Computed properties of TiW5Sb2 (P-4m2)

This crystal was modelled from TiV5Sb2 (P-4m2) by replacing V by W.

How was it computed?
The DFT code relaxed the cell in r2SCAN, with the DFT code's soft PAW datasets, plane waves to 500 eV, Gaussian smearing of 0.1 eV. A copy was also relaxed with the hybrid HSE06 and PBEsol.

Computing times, on virtual CPUs of a shared AMD EPYC server
Method | k-points | One run
r2SCAN | 7×7×8 | 56 s on 1 CPU
PBEsol | 7×7×8 | 44 s on 1 CPU
r2SCAN+SOC | 7×7×8 | 1.7 min on 2 CPUs
HSEsol | 6×6×7 | 71 s on 6 CPUs
HSE06 | 6×6×7 | 74 s on 6 CPUs
One run is the wall time to compute the 8-atom cell from scratch, at fixed geometry with those k-points, plus any analysis of its bands, orbitals and charges, which differs between methods.

The resistivity is only the part that phonons cause in a perfect, ordered crystal, by the Boltzmann equation with harmonic phonons and no thermal expansion. In tests, half of 74 compounds measured 1.1 to 2 times r2SCAN's value, or 1.2 to 2.1 times PBEsol's, in part from their defects. A quarter measured more, carbides often several times as much, and a few about a third less than was computed. Spin-orbit coupling is left out, and can matter with W: in tests with Ta, W, Re, Ir and Pt, leaving it out put the resistivity 4 to 36% low. The mean over directions is the inverse of the mean conductivity, and is near a polycrystal's value. HSE06 tends to make a metal's bands too wide and its moments too large, so a GGA is often nearer to measurement.

Where are the atoms?
Tetragonal, P-4m2 (No. 115), with a = 5.127 Å, c = 5.056 Å
Ti 1a (0, 0, 0)
W 1d (0, 0, 1/2), 4k (1/2, 0.251, 0.253)
Sb 2g (0, 1/2, 0.245)

What is known of its stability?
At 0 K, r2SCAN finds no imaginary vibration in a supercell of 96 atoms. In r2SCAN it is unstable against its elements.

What does the calculation predict?
Property | Method and value
Formation energy (eV/atom) | r2SCAN gives 0.251, HSE06 gives 0.233, PBEsol gives 0.202
Volume per atom (Å³) | r2SCAN gives 16.61, HSE06 gives 16.46, PBEsol gives 16.40
Resistivity from phonons at 300 K (mean over directions), in μΩ cm | r2SCAN gives 24.4, PBEsol gives 23.8
Bulk modulus (GPa) | PBEsol gives 242

It has no band gap in r2SCAN, and the states at the Fermi level are mainly W d. It has none in HSEsol or HSE06 either.